Relaxed structures: Nb2VRe

A uniaxial stress strained Nb2VRe along [010]. Positive strain is tensile. Indices refer to the conventional cell of the ordered crystal (P2/m). The atoms and the rest of the lattice relaxed, so that the only stress is the imposed one.

Nb2VRe (P2/m), -1% uniaxial strain along [010], relaxed in PBEsol:
{"group": "P2/m", "cell": {"a": 2.769, "b": 4.38, "c": 5.187, "beta": 100.52}, "sites": [["Nb", "2m", 0.2494, 0, 0.2491], ["Re", "1f", 0, 0.5, 0.5], ["V", "1e", 0.5, 0.5, 0]]}

Nb2VRe (P2/m), +1% uniaxial strain along [010], relaxed in PBEsol:
{"group": "P2/m", "cell": {"a": 2.74, "b": 4.469, "c": 5.17, "beta": 100.75}, "sites": [["Nb", "2m", 0.2484, 0, 0.2495], ["Re", "1f", 0, 0.5, 0.5], ["V", "1e", 0.5, 0.5, 0]]}

Nb2VRe (P2/m), +2% uniaxial strain along [010], relaxed in PBEsol:
{"group": "P2/m", "cell": {"a": 2.726, "b": 4.513, "c": 5.163, "beta": 100.85}, "sites": [["Nb", "2m", 0.248, 0, 0.2496], ["Re", "1f", 0, 0.5, 0.5], ["V", "1e", 0.5, 0.5, 0]]}

Nb2VRe (P2/m), +2% uniaxial strain along [010], other dimensions held, relaxed in PBEsol:
{"group": "P2/m", "cell": {"a": 2.755, "b": 4.513, "c": 5.178, "beta": 100.63}, "sites": [["Nb", "2m", 0.2479, 0, 0.2498], ["Re", "1f", 0, 0.5, 0.5], ["V", "1e", 0.5, 0.5, 0]]}
